In3Al5Sb7As (R3m)

This crystal was derived from Ga3Al5P7As (R3m; itself made from AlP by substitution) by replacing P by Sb, then replacing Ga by In.

VASP relaxed the cell in r2SCAN, with PBE PAW potentials (Al, As, In_d, Sb), a 520 eV cutoff, Gaussian smearing of 0.02 eV. That geometry also served for G0W0@r2SCAN (VASP). A copy was also relaxed with PBEsol (VASP).

Computing times, on virtual CPUs of a shared Intel Xeon server
Method | k-points | One run
r2SCAN (VASP) | 7×7×7 | 5.5 min on 12 CPUs
PBEsol (VASP) | 7×7×7 | 5.3 min on 8 CPUs
mBEEF (VASP) | 7×7×7 | 11 min on 8 CPUs
HSE06 (VASP) | 4×4×4 | 46 min on 16 CPUs
G0W0@r2SCAN (VASP) | 3×3×3 | 52 min on 16 CPUs
One run is the wall time to compute the 16-atom cell from scratch, at fixed geometry with those k-points, plus any analysis of its bands, orbitals and charges, which differs between methods.

The G0W0@r2SCAN gap is rough, as its basis and k-mesh aren't fully converged. Spin-orbit coupling is left out of the properties listed below, though the crystal holds Sb.

The crystal is trigonal (R3m). Its primitive cell in extended XYZ format, in Å:
16
Lattice="4.4258 0 0 2.2129 -3.8328 0 -2.2129 1.2776 -28.9631" pbc="T T T"
Al 2.213 -1.278 -3.694
Al 0 0 -11.116
Al 2.213 -1.278 -14.656
Al 4.426 -2.555 -17.803
Al 2.213 -1.278 -25.231
Sb 2.213 -1.278 -1.028
Sb 4.426 -2.555 -4.55
Sb 0 0 -8.453
Sb 2.213 -1.278 -11.979
Sb 0 0 -18.667
Sb 2.213 -1.278 -22.567
Sb 4.426 -2.555 -26.086
In 4.426 -2.555 -28.915
In 4.426 -2.555 -7.378
In 0 0 -21.491
As 4.426 -2.555 -15.332

In has 4 Sb at 2.77 to 2.83 Å.

At 0 K, the machine-learned potential PET-MAD-S 1.6+D3(BJ) finds no imaginary vibration in a supercell of 64 atoms.

Band gap (eV): r2SCAN gives 0.13, G0W0@r2SCAN gives 0.47, PBEsol gives 0.00
Formation energy (eV/atom): r2SCAN gives −0.255, PBEsol gives −0.100
Volume per atom (Å³): r2SCAN gives 30.71, PBEsol gives 30.40

The r2SCAN gap is so narrow that the bands may be crossed or inverted.